Tetragonal ZnFeSe2 from first principles

This crystal was built from MnFeSe2 (P-4m2; itself made from FeSe by substitution) by replacing Mn by Zn.

How was it computed?
Structure relaxed by rev-vdW-DF2 in the program VASP. Also run on that structure: PBE (GPAW) and all-electron LDA (Elk). Relaxed separately: r2SCAN+rVV10 (VASP).

Computing times, on virtual CPUs of a shared server
Method | k-points | One run
rev-vdW-DF2 (VASP) | 11×11×7 | not given
PBE (GPAW) | 11×11×7 | 4.4 min on 2 CPUs
LDA (Elk) | 11×11×7 | not given
r2SCAN+rVV10 (VASP) | 11×11×7 | not given
One run is the wall time to compute the 4-atom cell from scratch, at fixed geometry with those k-points, plus any analysis of its bands, orbitals and charges, which differs between methods.

The density of states is a broadened average over interpolated bands, and can be 20% or more from the value at the Fermi level itself. The Fermi velocity is from interpolated bands, which at times puts it 10 to 20% too low. Bulk ZnFeSe2 was computed with parallel spins. At its relaxed geometry under rev-vdW-DF2, the lower of two antiparallel starts ends about 135 meV per magnetic atom lower, so the moment, gap and stability given are not the ground state's.

What does the calculation predict?
Property | rev-vdW-DF2 | r2SCAN+rVV10 | PBE | LDA
Formation energy (eV/atom) | −0.187 | n/a | n/a | n/a
Spin moment per atom (μB) | 0.98 | 1.00 | 0.99 | 0.96
Volume per atom (Å³) | 21.73 | 22.19 | n/a | n/a
Density of states at E_F (states/eV per atom) | 0.88 | 0.37 | 0.79 | 1.01
Mean Fermi velocity (10⁵ m/s) | 1.5 | 2.3 | 1.5 | 1.3

It has no band gap in rev-vdW-DF2, and the states at the Fermi level are mainly Fe d. Local-orbital PBE in the program CP2K has no result, as it didn't converge within the allowed steps.

Where are the atoms?
The crystal is tetragonal (P-4m2). Its primitive cell in POSCAR format:
ZnFeSe2
1.0
3.9812 0 0
0 3.9812 0
0 0 5.4834
Zn Fe Se
1 1 2
Direct
0 0 0
0.5 0.5 0
0.5 0 0.2755
0 0.5 0.7245